Relaxed structures: InGa4AlP6

In InGa4AlP6, one Ga atom in 8 (site 2 of 4) was replaced by B, Si or Sn. All runs used one cell of 24 atoms, in which the atoms and the lattice relaxed.

InGa4AlP6 (Pmm2), relaxed in r2SCAN:
{"group": "Pmm2", "cell": {"a": 3.904, "b": 3.907, "c": 16.641}, "sites": [["Al", "1a", 0, 0, 0.3245], ["Ga", "1a", 0, 0, 0.6758], ["Ga", "1a", 0, 0, 0.9998], ["Ga", "1d", 0.5, 0.5, 0.1618], ["Ga", "1d", 0.5, 0.5, 0.8379], ["In", "1d", 0.5, 0.5, 0.5003], ["P", "1b", 0, 0.5, 0.0807], ["P", "1b", 0, 0.5, 0.4046], ["P", "1b", 0, 0.5, 0.7569], ["P", "1c", 0.5, 0, 0.2431], ["P", "1c", 0.5, 0, 0.5956], ["P", "1c", 0.5, 0, 0.9188]]}

B substituting for Ga (site 2 of 4) in InGa4AlP6 (Pmm2), 1 in 8, relaxed in r2SCAN:
24
Lattice="-3.8507 3.8479 0 3.8507 3.8479 0 0 -3.8479 -16.4311" pbc="T T T"
Ga 0 0 -16.286
Ga 0 3.848 -16.286
P 0.207 -1.924 -14.921
P -0.207 1.924 -14.921
B -1.925 1.924 -13.769
Ga 1.925 1.924 -13.769
P 1.925 -0.208 -12.616
P -1.925 0.208 -12.616
Ga 0 0 -11.25
Ga 0 3.848 -11.25
P -0.062 -1.924 -9.899
P 0.062 1.924 -9.899
In -1.925 1.924 -8.359
In 1.925 1.924 -8.227
P -1.925 3.808 -6.682
P 1.925 3.887 -6.682
Al 0 0 -5.329
Al 0 3.848 -5.329
P 0.025 1.924 -3.954
P -0.025 5.772 -3.954
Ga -1.925 1.924 -2.629
Ga 1.925 1.924 -2.54
P -1.925 3.801 -1.219
P 1.925 3.895 -1.219

B substituting for Ga (site 2 of 4) in InGa4AlP6 (Pmm2), 1 in 8, relaxed in PBEsol:
24
Lattice="-3.8399 3.837 0 3.8399 3.837 0 0 -3.837 -16.3695" pbc="T T T"
Ga 0 0 -16.216
Ga 0 3.837 -16.216
P 0.215 -1.919 -14.855
P -0.215 1.919 -14.855
B -1.92 1.919 -13.717
Ga 1.92 1.919 -13.715
P 1.92 -0.218 -12.576
P -1.92 0.218 -12.576
Ga 0 0 -11.214
Ga 0 3.837 -11.214
P -0.072 -1.919 -9.866
P 0.072 1.919 -9.866
In -1.92 1.919 -8.349
In 1.92 1.919 -8.187
P -1.92 3.786 -6.666
P 1.92 3.888 -6.666
Al 0 0 -5.312
Al 0 3.837 -5.312
P 0.031 1.919 -3.936
P -0.031 5.756 -3.936
Ga -1.92 1.919 -2.625
Ga 1.92 1.919 -2.516
P -1.92 3.785 -1.207
P 1.92 3.889 -1.207

Si substituting for Ga (site 2 of 4) in InGa4AlP6 (Pmm2), 1 in 8, relaxed in r2SCAN:
24
Lattice="-3.93 3.9298 0 3.93 3.9298 0 0 -3.9298 -16.3092" pbc="T T T"
Ga 0 0 -16.247
Ga 0 3.93 -16.247
P 0.052 -1.965 -14.91
P -0.052 1.965 -14.91
Si -1.965 1.965 -13.67
Ga 1.965 1.965 -13.669
P 1.965 -0.053 -12.428
P -1.965 0.053 -12.428
Ga 0 0 -11.088
Ga 0 3.93 -11.088
P -0.027 -1.965 -9.777
P 0.027 1.965 -9.777
In -1.965 1.965 -8.222
In 1.965 1.965 -8.165
P -1.965 3.914 -6.612
P 1.965 3.946 -6.612
Al 0 0 -5.286
Al 0 3.93 -5.286
P 0.009 1.965 -3.942
P -0.009 5.895 -3.942
Ga -1.965 1.965 -2.617
Ga 1.965 1.965 -2.58
P -1.965 3.909 -1.257
P 1.965 3.951 -1.257

Si substituting for Ga (site 2 of 4) in InGa4AlP6 (Pmm2), 1 in 8, relaxed in PBEsol:
24
Lattice="-3.9198 3.9206 0 3.9198 3.9206 0 0 -3.9206 -16.2529" pbc="T T T"
Ga 0 0 -16.192
Ga 0 3.921 -16.192
P 0.05 -1.96 -14.861
P -0.05 1.96 -14.861
Si -1.96 1.96 -13.622
Ga 1.96 1.96 -13.62
P 1.96 -0.052 -12.381
P -1.96 0.052 -12.381
Ga 0 0 -11.046
Ga 0 3.921 -11.046
P -0.029 -1.96 -9.741
P 0.029 1.96 -9.741
In -1.96 1.96 -8.198
In 1.96 1.96 -8.134
P -1.96 3.902 -6.595
P 1.96 3.939 -6.595
Al 0 0 -5.27
Al 0 3.921 -5.27
P 0.012 1.96 -3.927
P -0.012 5.881 -3.927
Ga -1.96 1.96 -2.611
Ga 1.96 1.96 -2.568
P -1.96 3.898 -1.253
P 1.96 3.943 -1.253

Sn substituting for Ga (site 2 of 4) in InGa4AlP6 (Pmm2), 1 in 8, relaxed in r2SCAN:
24
Lattice="-3.9334 3.9398 0 3.9334 3.9398 0 0 -3.9398 -16.7448" pbc="T T T"
P -0.108 -1.97 -15.492
P 0.108 1.97 -15.492
Sn -1.967 1.97 -14.028
Ga 1.967 1.97 -14.037
P -1.967 -0.116 -12.578
P 1.967 0.116 -12.578
Ga 0 0 -11.224
Ga 0 3.94 -11.224
P 0.022 -1.97 -9.922
P -0.022 1.97 -9.922
In 1.967 1.97 -8.351
In -1.967 1.97 -8.302
P 1.967 3.924 -6.754
P -1.967 3.955 -6.754
Al 0 0 -5.429
Al 0 3.94 -5.429
P -0.01 1.97 -4.089
P 0.01 5.91 -4.089
Ga 1.967 1.97 -2.768
Ga -1.967 1.97 -2.736
P 1.967 3.923 -1.406
P -1.967 3.957 -1.406
Ga 0 0 -0.091
Ga 0 3.94 -0.091

Sn substituting for Ga (site 2 of 4) in InGa4AlP6 (Pmm2), 1 in 8, relaxed in PBEsol:
24
Lattice="-3.9225 3.9261 0 3.9225 3.9261 0 0 -3.9261 -16.6948" pbc="T T T"
P -0.108 -1.963 -15.447
P 0.108 1.963 -15.447
Sn -1.961 1.963 -13.989
Ga 1.961 1.963 -13.995
P -1.961 -0.113 -12.536
P 1.961 0.113 -12.536
Ga 0 0 -11.188
Ga 0 3.926 -11.188
P 0.021 -1.963 -9.888
P -0.021 1.963 -9.888
In -1.961 1.963 -8.277
In 1.961 1.963 -8.328
P -1.961 3.943 -6.739
P 1.961 3.91 -6.739
Al 0 0 -5.415
Al 0 3.926 -5.415
P -0.011 1.963 -4.075
P 0.011 5.889 -4.075
Ga 1.961 1.963 -2.761
Ga -1.961 1.963 -2.728
P -1.961 3.942 -1.402
P 1.961 3.91 -1.402
Ga 0 0 -0.093
Ga 0 3.926 -0.093
